Relaxed structures: Li2BaTe2

In Li2BaTe2, every Te atom was replaced by S or Se. Each began in the structure of Li2BaTe2, and the atoms and the lattice relaxed within its symmetry.

Li2BaTe2 (I4/mmm), relaxed in PBEsol (Quantum ESPRESSO):
{"group": "I4/mmm", "cell": {"a": 4.363, "c": 14.456}, "sites": [["Ba", "2a", 0, 0, 0], ["Li", "4d", 0, 0.5, 0.25], ["Te", "4e", 0, 0, 0.3669]]}

Li2BaTe2 (I4/mmm), relaxed in r2SCAN (VASP):
{"group": "I4/mmm", "cell": {"a": 4.422, "c": 14.666}, "sites": [["Ba", "2a", 0, 0, 0], ["Li", "4d", 0, 0.5, 0.25], ["Te", "4e", 0, 0, 0.3653]]}

Li2BaTe2 (I4/mmm), relaxed in PBEsol+D3(BJ) (GPAW):
{"group": "I4/mmm", "cell": {"a": 4.284, "c": 14.222}, "sites": [["Ba", "2a", 0, 0, 0], ["Li", "4d", 0, 0.5, 0.25], ["Te", "4e", 0, 0, 0.3676]]}

Li2BaTe2 (I4/mmm), relaxed in SCAN+rVV10 (VASP):
{"group": "I4/mmm", "cell": {"a": 4.402, "c": 14.622}, "sites": [["Ba", "2a", 0, 0, 0], ["Li", "4d", 0, 0.5, 0.25], ["Te", "4e", 0, 0, 0.3655]]}

Li2BaTe2 (I4/mmm), relaxed in rSCAN (VASP):
{"group": "I4/mmm", "cell": {"a": 4.424, "c": 14.692}, "sites": [["Ba", "2a", 0, 0, 0], ["Li", "4d", 0, 0.5, 0.25], ["Te", "4e", 0, 0, 0.3653]]}

Li2BaTe2 (I4/mmm), relaxed in PBEsol+D3 (SIESTA):
{"group": "I4/mmm", "cell": {"a": 4.337, "c": 14.419}, "sites": [["Ba", "2a", 0, 0, 0], ["Li", "4d", 0, 0.5, 0.25], ["Te", "4e", 0, 0, 0.3674]]}

Li2BaS2 (I4/mmm), relaxed in PBEsol (Quantum ESPRESSO):
{"group": "I4/mmm", "cell": {"a": 3.929, "c": 12.75}, "sites": [["Ba", "2a", 0, 0, 0], ["Li", "4d", 0, 0.5, 0.25], ["S", "4e", 0, 0, 0.3611]]}

Li2BaS2 (I4/mmm), relaxed in PBEsol+D3(BJ) (GPAW):
{"group": "I4/mmm", "cell": {"a": 3.878, "c": 12.61}, "sites": [["Ba", "2a", 0, 0, 0], ["Li", "4d", 0, 0.5, 0.25], ["S", "4e", 0, 0, 0.362]]}

Li2BaS2 (I4/mmm), relaxed in SCAN+rVV10 (VASP):
{"group": "I4/mmm", "cell": {"a": 3.947, "c": 12.84}, "sites": [["Ba", "2a", 0, 0, 0], ["Li", "4d", 0, 0.5, 0.25], ["S", "4e", 0, 0, 0.3598]]}

Li2BaS2 (I4/mmm), relaxed in rSCAN (VASP):
{"group": "I4/mmm", "cell": {"a": 3.959, "c": 12.882}, "sites": [["Ba", "2a", 0, 0, 0], ["Li", "4d", 0, 0.5, 0.25], ["S", "4e", 0, 0, 0.3598]]}

Li2BaS2 (I4/mmm), relaxed in PBEsol+D3 (SIESTA):
{"group": "I4/mmm", "cell": {"a": 3.912, "c": 12.664}, "sites": [["Ba", "2a", 0, 0, 0], ["Li", "4d", 0, 0.5, 0.25], ["S", "4e", 0, 0, 0.362]]}

Li2BaSe2 (I4/mmm), relaxed in PBEsol+D3(BJ) (GPAW):
{"group": "I4/mmm", "cell": {"a": 4.03, "c": 13.173}, "sites": [["Ba", "2a", 0, 0, 0], ["Li", "4d", 0, 0.5, 0.25], ["Se", "4e", 0, 0, 0.3644]]}

Li2BaSe2 (I4/mmm), relaxed in SCAN+rVV10 (VASP):
{"group": "I4/mmm", "cell": {"a": 4.111, "c": 13.446}, "sites": [["Ba", "2a", 0, 0, 0], ["Li", "4d", 0, 0.5, 0.25], ["Se", "4e", 0, 0, 0.3623]]}

Li2BaSe2 (I4/mmm), relaxed in rSCAN (VASP):
{"group": "I4/mmm", "cell": {"a": 4.126, "c": 13.499}, "sites": [["Ba", "2a", 0, 0, 0], ["Li", "4d", 0, 0.5, 0.25], ["Se", "4e", 0, 0, 0.3622]]}

Li2BaSe2 (I4/mmm), relaxed in PBEsol+D3 (SIESTA):
{"group": "I4/mmm", "cell": {"a": 4.067, "c": 13.309}, "sites": [["Ba", "2a", 0, 0, 0], ["Li", "4d", 0, 0.5, 0.25], ["Se", "4e", 0, 0, 0.3642]]}

Li2BaSe2 (I4/mmm), held on the lattice of Li2BaTe2, relaxed in HSE06 (VASP):
{"group": "I4/mmm", "cell": {"a": 4.403, "c": 14.608}, "sites": [["Ba", "2a", 0, 0, 0], ["Li", "4d", 0, 0.5, 0.25], ["Se", "4e", 0, 0, 0.3613]]}

Li2BaSe2 (I4/mmm), held on the lattice of Li2BaTe2, relaxed in PBEsol (Quantum ESPRESSO):
{"group": "I4/mmm", "cell": {"a": 4.363, "c": 14.456}, "sites": [["Ba", "2a", 0, 0, 0], ["Li", "4d", 0, 0.5, 0.25], ["Se", "4e", 0, 0, 0.363]]}

Li2BaSe2 (I4/mmm), held on the lattice of Li2BaTe2, relaxed in r2SCAN (VASP):
{"group": "I4/mmm", "cell": {"a": 4.422, "c": 14.666}, "sites": [["Ba", "2a", 0, 0, 0], ["Li", "4d", 0, 0.5, 0.25], ["Se", "4e", 0, 0, 0.3611]]}

Li2BaSe2 (I4/mmm), held on the lattice of Li2BaTe2, relaxed in PBEsol+D3(BJ) (GPAW):
{"group": "I4/mmm", "cell": {"a": 4.284, "c": 14.222}, "sites": [["Ba", "2a", 0, 0, 0], ["Li", "4d", 0, 0.5, 0.25], ["Se", "4e", 0, 0, 0.3638]]}

Li2BaSe2 (I4/mmm), held on the lattice of Li2BaTe2, relaxed in SCAN+rVV10 (VASP):
{"group": "I4/mmm", "cell": {"a": 4.402, "c": 14.621}, "sites": [["Ba", "2a", 0, 0, 0], ["Li", "4d", 0, 0.5, 0.25], ["Se", "4e", 0, 0, 0.3613]]}

Li2BaSe2 (I4/mmm), held on the lattice of Li2BaTe2, relaxed in rSCAN (VASP):
{"group": "I4/mmm", "cell": {"a": 4.424, "c": 14.691}, "sites": [["Ba", "2a", 0, 0, 0], ["Li", "4d", 0, 0.5, 0.25], ["Se", "4e", 0, 0, 0.3611]]}

Li2BaSe2 (I4/mmm), held on the lattice of Li2BaTe2, relaxed in PBEsol+D3 (SIESTA):
{"group": "I4/mmm", "cell": {"a": 4.337, "c": 14.417}, "sites": [["Ba", "2a", 0, 0, 0], ["Li", "4d", 0, 0.5, 0.25], ["Se", "4e", 0, 0, 0.3644]]}
